Orthorhombic CdHgIr2O6 from first principles

CdHgIr2O6 was modelled from CdIrO3 (Cmcm; itself made from CaIrO3 by substitution) by replacing 50% of the Cd by Hg in an ordered pattern.

Method
VASP relaxed the cell in PBE, with PBE PAW potentials (O, Cd, Ir, Hg), a 520 eV cutoff, Gaussian smearing of 0.1 eV. A copy was also relaxed with the machine-learned potential MACE-MPA-0.

Computing times, on virtual CPUs of a shared server
Method | k-points | One run
PBE (VASP) | 10×10×4 | 4 min on 2 CPUs
r2SCAN (VASP) | 10×10×4 | 5.3 min on 4 CPUs
HSE06 (VASP) | 5×5×2 | 16 min on 16 CPUs
MACE-MPA-0 | n/a | under 1 s on 1 CPU
One run is the wall time to compute the 10-atom cell from scratch, at fixed geometry with those k-points, plus any analysis of its bands, orbitals and charges, which differs between methods.

A machine-learned potential finds that this structure, once disturbed, distorts and gains at least 50 meV per atom. The density of states is a broadened average over interpolated bands, and can be 20% or more from the value at the Fermi level itself. The orbitals' densities at the program's own Fermi level add up to more than the PBE density of states. Two such values in three are over 10% too low, and some by half.

Structure
Orthorhombic, Amm2 (No. 38), with a = 7.345 Å, b = 3.157 Å, c = 10.599 Å
O 4c (0.297, 0, 0.8776), 4c (0.223, 0, 0.1183), 2a (0, 0, 0.4424), 2b (1/2, 0, 0.5716)
Hg 2a (0, 0, 0.7533)
Cd 2b (1/2, 0, 0.2425)
Ir 4c (0.251, 0, 0.4991)

Properties
Property | PBE | MACE-MPA-0
Formation energy (eV/atom) | −0.605 | −0.772
Volume per atom (Å³) | 12.29 | 12.20
Density of states within 0.4 eV of E_F (states/eV per atom) | 0.57 | n/a

It has no band gap in PBE, and the states at the Fermi level are mainly Ir d and O p.

Stability
At 0 K, MACE-MPA-0 finds it unstable against strain.